Relaxed structures: W2Mo2Se3Te5

In W2Mo2Se3Te5 at 8 GPa, every W atom was replaced by Ti, V or Sn. Each began in the structure of W2Mo2Se3Te5, and the atoms and the lattice relaxed at 8 GPa within its symmetry.

Ti2Mo2Se3Te5 (Cm), at 8 GPa, relaxed in r2SCAN+rVV10 (VASP):
{"group": "Cm", "cell": {"a": 26.083, "b": 3.366, "c": 6.001, "beta": 102.92}, "sites": [["Mo", "2a", 0.1241, 0.5, 0.9482], ["Mo", "2a", 0.3711, 0, 0.0263], ["Se", "2a", 0.0614, 0, 0.7299], ["Se", "2a", 0.3071, 0, 0.6396], ["Se", "2a", 0.3102, 0.5, 0.1426], ["Te", "2a", 0.0532, 0.5, 0.2186], ["Te", "2a", 0.1958, 0.5, 0.3611], ["Te", "2a", 0.1983, 0, 0.8666], ["Te", "2a", 0.4411, 0.5, 0.2737], ["Te", "2a", 0.4452, 0, 0.773], ["Ti", "2a", 0.1242, 0, 0.4734], ["Ti", "2a", 0.3683, 0.5, 0.5471]]}

Ti2Mo2Se3Te5 (Cm), at 8 GPa, relaxed in rev-vdW-DF2 (VASP):
{"group": "Cm", "cell": {"a": 26.209, "b": 3.275, "c": 6.019, "beta": 102.86}, "sites": [["Mo", "2a", 0.124, 0.5, 0.9473], ["Mo", "2a", 0.3712, 0, 0.0337], ["Se", "2a", 0.0599, 0, 0.7259], ["Se", "2a", 0.3068, 0, 0.6431], ["Se", "2a", 0.3083, 0.5, 0.1419], ["Te", "2a", 0.0526, 0.5, 0.2153], ["Te", "2a", 0.1976, 0.5, 0.3582], ["Te", "2a", 0.1994, 0, 0.8623], ["Te", "2a", 0.4424, 0.5, 0.2808], ["Te", "2a", 0.4457, 0, 0.7771], ["Ti", "2a", 0.1243, 0, 0.4792], ["Ti", "2a", 0.3677, 0.5, 0.5352]]}

V2Mo2Se3Te5 (Cm), at 8 GPa, relaxed in r2SCAN+rVV10 (VASP):
{"group": "Cm", "cell": {"a": 25.717, "b": 3.37, "c": 5.866, "beta": 103.09}, "sites": [["Mo", "2a", 0.1239, 0.5, 0.938], ["Mo", "2a", 0.3704, 0, 0.0352], ["Se", "2a", 0.0594, 0, 0.7211], ["Se", "2a", 0.309, 0.5, 0.1502], ["Se", "2a", 0.3098, 0, 0.6353], ["Te", "2a", 0.0564, 0.5, 0.226], ["Te", "2a", 0.1927, 0.5, 0.3631], ["Te", "2a", 0.1994, 0, 0.8618], ["Te", "2a", 0.4424, 0.5, 0.2807], ["Te", "2a", 0.4428, 0, 0.771], ["V", "2a", 0.1239, 0, 0.4789], ["V", "2a", 0.37, 0.5, 0.5387]]}

V2Mo2Se3Te5 (Cm), at 8 GPa, relaxed in rev-vdW-DF2 (VASP):
{"group": "Cm", "cell": {"a": 25.651, "b": 3.349, "c": 5.841, "beta": 103.06}, "sites": [["Mo", "2a", 0.1238, 0.5, 0.9389], ["Mo", "2a", 0.3704, 0, 0.0368], ["Se", "2a", 0.0584, 0, 0.7193], ["Se", "2a", 0.3078, 0.5, 0.1498], ["Se", "2a", 0.3088, 0, 0.6353], ["Te", "2a", 0.0553, 0.5, 0.2245], ["Te", "2a", 0.194, 0.5, 0.3636], ["Te", "2a", 0.2002, 0, 0.8619], ["Te", "2a", 0.4435, 0.5, 0.2825], ["Te", "2a", 0.4436, 0, 0.7725], ["V", "2a", 0.1241, 0, 0.4772], ["V", "2a", 0.37, 0.5, 0.5378]]}

Sn2Mo2Se3Te5 (Cm), at 8 GPa, relaxed in r2SCAN+rVV10 (VASP):
{"group": "Cm", "cell": {"a": 24.975, "b": 3.424, "c": 6.798, "beta": 104.29}, "sites": [["Mo", "2a", 0.1226, 0.5, 0.3146], ["Mo", "2a", 0.3758, 0, 0.6994], ["Se", "2a", 0.0558, 0, 0.3886], ["Se", "2a", 0.3049, 0, 0.9161], ["Se", "2a", 0.3095, 0.5, 0.5009], ["Sn", "2a", 0.1257, 0, 0.761], ["Sn", "2a", 0.3605, 0.5, 0.1997], ["Te", "2a", 0.0523, 0.5, 0.9512], ["Te", "2a", 0.1981, 0.5, 0.0855], ["Te", "2a", 0.2002, 0, 0.515], ["Te", "2a", 0.4471, 0.5, 0.6027], ["Te", "2a", 0.4475, 0, 0.0652]]}

Sn2Mo2Se3Te5 (Cm), at 8 GPa, relaxed in rev-vdW-DF2 (VASP):
{"group": "Cm", "cell": {"a": 25.079, "b": 3.338, "c": 6.91, "beta": 104.56}, "sites": [["Mo", "2a", 0.1227, 0.5, 0.3107], ["Mo", "2a", 0.3758, 0, 0.7042], ["Se", "2a", 0.0548, 0, 0.3843], ["Se", "2a", 0.3034, 0, 0.9077], ["Se", "2a", 0.3087, 0.5, 0.5063], ["Sn", "2a", 0.1256, 0, 0.7534], ["Sn", "2a", 0.3594, 0.5, 0.2066], ["Te", "2a", 0.0516, 0.5, 0.9507], ["Te", "2a", 0.2012, 0, 0.5157], ["Te", "2a", 0.2014, 0.5, 0.0905], ["Te", "2a", 0.4475, 0, 0.0674], ["Te", "2a", 0.4479, 0.5, 0.6025]]}
